Hexagonal RuNbAlN3 from first principles

This crystal was built from TaNbVN3 (P-6; itself made from TaN by substitution) by replacing V by Al, then replacing Ta by Ru.

GPAW relaxed the cell in PBE, with GPAW's PBE PAW data sets, plane waves to 850 eV, Gaussian smearing of 0.1 eV. A copy was also relaxed with the machine-learned potential MACE-MPA-0.

Computing times, on virtual CPUs of a shared server
Method | k-points | One run
PBE (GPAW) | 9×9×13 | 2.1 min on 4 CPUs
MACE-MPA-0 | n/a | under 1 s on 1 CPU
One run is the wall time to compute the 6-atom cell from scratch, at fixed geometry with those k-points, plus any analysis of its bands, orbitals and charges, which differs between methods.

A machine-learned potential finds that this structure, once disturbed, distorts and gains at least 66 meV per atom. The density of states is a broadened average over interpolated bands, and can be 20% or more from the value at the Fermi level itself.

Property | Method and value
Formation energy (eV/atom) | PBE gives −0.306, MACE-MPA-0 gives −0.434
Volume per atom (Å³) | PBE gives 10.82, MACE-MPA-0 gives 10.45
Density of states at E_F (states/eV per atom) | PBE gives 0.41

It has no band gap in PBE, and the states at the Fermi level are mainly Ru d.

At 0 K, MACE-MPA-0 finds it unstable against strain.

data_RuNbAlN3
_symmetry_space_group_name_H-M 'P-6'
_symmetry_Int_Tables_number 174
_cell_length_a 5.027
_cell_length_b 5.027
_cell_length_c 2.966
_cell_angle_alpha 90
_cell_angle_beta 90
_cell_angle_gamma 120
loop_
_atom_site_label
_atom_site_fract_x
_atom_site_fract_y
_atom_site_fract_z
N1 0.3664 0.0072 0
Al1 0 0 0
Nb1 0.6667 0.3333 0.5
Ru1 0.3333 0.6667 0.5